Relaxed structures: Ag2ZnSiO4

In Ag2ZnSiO4, every Ag atom was replaced by Cu or Au. Each began in the structure of Ag2ZnSiO4, and the atoms and the lattice relaxed within its symmetry.

Ag2ZnSiO4 (I-4), relaxed in HSE06:
{"group": "I-4", "cell": {"a": 5.006, "c": 8.358}, "sites": [["Ag", "2a", 0, 0, 0], ["Ag", "2d", 0, 0.5, 0.75], ["O", "8g", 0.1509, 0.278, 0.3618], ["Si", "2c", 0, 0.5, 0.25], ["Zn", "2b", 0, 0, 0.5]]}

Ag2ZnSiO4 (I-4), relaxed in HSEsol:
{"group": "I-4", "cell": {"a": 4.937, "c": 8.282}, "sites": [["Ag", "2a", 0, 0, 0], ["Ag", "2d", 0, 0.5, 0.75], ["O", "8g", 0.1545, 0.277, 0.3622], ["Si", "2c", 0, 0.5, 0.25], ["Zn", "2b", 0, 0, 0.5]]}

Cu2ZnSiO4 (I-4), unstable to distortion according to a learned potential, relaxed in PBEsol:
{"group": "I-4", "cell": {"a": 4.521, "c": 8.63}, "sites": [["Cu", "2a", 0, 0, 0], ["Cu", "2d", 0, 0.5, 0.75], ["O", "8g", 0.1994, 0.2791, 0.3605], ["Si", "2c", 0, 0.5, 0.25], ["Zn", "2b", 0, 0, 0.5]]}

Cu2ZnSiO4 (I-4), unstable to distortion according to a learned potential, relaxed in HSE06:
{"group": "I-4", "cell": {"a": 4.592, "c": 8.584}, "sites": [["Cu", "2a", 0, 0, 0], ["Cu", "2d", 0, 0.5, 0.75], ["O", "8g", 0.1905, 0.2805, 0.3604], ["Si", "2c", 0, 0.5, 0.25], ["Zn", "2b", 0, 0, 0.5]]}

Cu2ZnSiO4 (I-4), unstable to distortion according to a learned potential, relaxed in HSEsol:
{"group": "I-4", "cell": {"a": 4.527, "c": 8.525}, "sites": [["Cu", "2a", 0, 0, 0], ["Cu", "2d", 0, 0.5, 0.75], ["O", "8g", 0.1941, 0.2796, 0.3608], ["Si", "2c", 0, 0.5, 0.25], ["Zn", "2b", 0, 0, 0.5]]}

Au2ZnSiO4 (I-4), unstable to distortion according to a learned potential, relaxed in PBEsol:
{"group": "I-4", "cell": {"a": 4.954, "c": 8.451}, "sites": [["Au", "2a", 0, 0, 0], ["Au", "2d", 0, 0.5, 0.75], ["O", "8g", 0.1512, 0.2741, 0.3618], ["Si", "2c", 0, 0.5, 0.25], ["Zn", "2b", 0, 0, 0.5]]}

Au2ZnSiO4 (I-4), unstable to distortion according to a learned potential, relaxed in HSE06:
{"group": "I-4", "cell": {"a": 5.0, "c": 8.483}, "sites": [["Au", "2a", 0, 0, 0], ["Au", "2d", 0, 0.5, 0.75], ["O", "8g", 0.1464, 0.2762, 0.3611], ["Si", "2c", 0, 0.5, 0.25], ["Zn", "2b", 0, 0, 0.5]]}

Au2ZnSiO4 (I-4), unstable to distortion according to a learned potential, relaxed in HSEsol:
{"group": "I-4", "cell": {"a": 4.939, "c": 8.393}, "sites": [["Au", "2a", 0, 0, 0], ["Au", "2d", 0, 0.5, 0.75], ["O", "8g", 0.1494, 0.2753, 0.3616], ["Si", "2c", 0, 0.5, 0.25], ["Zn", "2b", 0, 0, 0.5]]}

Au2ZnSiO4 (I-4), held on the lattice of Ag2ZnSiO4, relaxed in r2SCAN:
{"group": "I-4", "cell": {"a": 4.997, "c": 8.269}, "sites": [["Au", "2a", 0, 0, 0], ["Au", "2d", 0, 0.5, 0.75], ["O", "8g", 0.1471, 0.2757, 0.3625], ["Si", "2c", 0, 0.5, 0.25], ["Zn", "2b", 0, 0, 0.5]]}

Au2ZnSiO4 (I-4), held on the lattice of Ag2ZnSiO4, relaxed in PBEsol:
{"group": "I-4", "cell": {"a": 4.946, "c": 8.342}, "sites": [["Au", "2a", 0, 0, 0], ["Au", "2d", 0, 0.5, 0.75], ["O", "8g", 0.1523, 0.2742, 0.3623], ["Si", "2c", 0, 0.5, 0.25], ["Zn", "2b", 0, 0, 0.5]]}

Au2ZnSiO4 (I-4), held on the lattice of Ag2ZnSiO4, relaxed in HSE06:
{"group": "I-4", "cell": {"a": 5.006, "c": 8.359}, "sites": [["Au", "2a", 0, 0, 0], ["Au", "2d", 0, 0.5, 0.75], ["O", "8g", 0.1473, 0.2767, 0.3618], ["Si", "2c", 0, 0.5, 0.25], ["Zn", "2b", 0, 0, 0.5]]}

Au2ZnSiO4 (I-4), held on the lattice of Ag2ZnSiO4, relaxed in HSEsol:
{"group": "I-4", "cell": {"a": 4.937, "c": 8.282}, "sites": [["Au", "2a", 0, 0, 0], ["Au", "2d", 0, 0.5, 0.75], ["O", "8g", 0.1504, 0.2756, 0.3621], ["Si", "2c", 0, 0.5, 0.25], ["Zn", "2b", 0, 0, 0.5]]}
